Relaxed structures: ScAlN2

Hydrostatic pressure was applied to ScAlN2. The atoms and the lattice relaxed at each pressure.

ScAlN2 (P4/mmm), at 2 GPa, relaxed in r2SCAN (VASP):
{"group": "P4/mmm", "cell": {"a": 3.041, "c": 4.312}, "sites": [["Al", "1b", 0, 0, 0.5], ["N", "1a", 0, 0, 0], ["N", "1d", 0.5, 0.5, 0.5], ["Sc", "1c", 0.5, 0.5, 0]]}

ScAlN2 (P4/mmm), at 2 GPa, relaxed in PBEsol (Quantum ESPRESSO):
{"group": "P4/mmm", "cell": {"a": 3.026, "c": 4.298}, "sites": [["Al", "1b", 0, 0, 0.5], ["N", "1a", 0, 0, 0], ["N", "1d", 0.5, 0.5, 0.5], ["Sc", "1c", 0.5, 0.5, 0]]}

ScAlN2 (P4/mmm), at 4 GPa, relaxed in r2SCAN (VASP):
{"group": "P4/mmm", "cell": {"a": 3.033, "c": 4.3}, "sites": [["Al", "1b", 0, 0, 0.5], ["N", "1a", 0, 0, 0], ["N", "1d", 0.5, 0.5, 0.5], ["Sc", "1c", 0.5, 0.5, 0]]}

ScAlN2 (P4/mmm), at 4 GPa, relaxed in PBEsol (Quantum ESPRESSO):
{"group": "P4/mmm", "cell": {"a": 3.017, "c": 4.285}, "sites": [["Al", "1b", 0, 0, 0.5], ["N", "1a", 0, 0, 0], ["N", "1d", 0.5, 0.5, 0.5], ["Sc", "1c", 0.5, 0.5, 0]]}

ScAlN2 (P4/mmm), at 6 GPa, relaxed in r2SCAN (VASP):
{"group": "P4/mmm", "cell": {"a": 3.025, "c": 4.289}, "sites": [["Al", "1b", 0, 0, 0.5], ["N", "1a", 0, 0, 0], ["N", "1d", 0.5, 0.5, 0.5], ["Sc", "1c", 0.5, 0.5, 0]]}

ScAlN2 (P4/mmm), at 8 GPa, relaxed in r2SCAN (VASP):
{"group": "P4/mmm", "cell": {"a": 3.017, "c": 4.277}, "sites": [["Al", "1b", 0, 0, 0.5], ["N", "1a", 0, 0, 0], ["N", "1d", 0.5, 0.5, 0.5], ["Sc", "1c", 0.5, 0.5, 0]]}

ScAlN2 (P4/mmm), at 8 GPa, relaxed in PBEsol (Quantum ESPRESSO):
{"group": "P4/mmm", "cell": {"a": 3.001, "c": 4.262}, "sites": [["Al", "1b", 0, 0, 0.5], ["N", "1a", 0, 0, 0], ["N", "1d", 0.5, 0.5, 0.5], ["Sc", "1c", 0.5, 0.5, 0]]}
